Relaxed structures: ZrGeO4

In ZrGeO4, every Zr atom was replaced by Si, Ti or Mo. Each began in the structure of ZrGeO4, and the atoms and the lattice relaxed within its symmetry.

TiGeO4 (Cmmm), relaxed in LDA (VASP):
{"group": "Cmmm", "cell": {"a": 6.347, "b": 6.371, "c": 2.876}, "sites": [["Ge", "2c", 0, 0.5, 0.5], ["O", "4h", 0.1999, 0, 0.5], ["O", "4i", 0, 0.3086, 0], ["Ti", "2a", 0, 0, 0]]}

MoGeO4 (Cmmm), relaxed in LDA (VASP):
{"group": "Cmmm", "cell": {"a": 6.437, "b": 6.644, "c": 2.801}, "sites": [["Ge", "2c", 0, 0.5, 0.5], ["Mo", "2a", 0, 0, 0], ["O", "4g", 0.1965, 0.5, 0], ["O", "4j", 0, 0.2191, 0.5]]}

TiGeO4 (Cmmm), held on the lattice of ZrGeO4, relaxed in LDA (VASP):
{"group": "Cmmm", "cell": {"a": 6.491, "b": 6.627, "c": 3.041}, "sites": [["Ge", "2c", 0, 0.5, 0.5], ["O", "4h", 0.1947, 0, 0.5], ["O", "4i", 0, 0.3115, 0], ["Ti", "2a", 0, 0, 0]]}
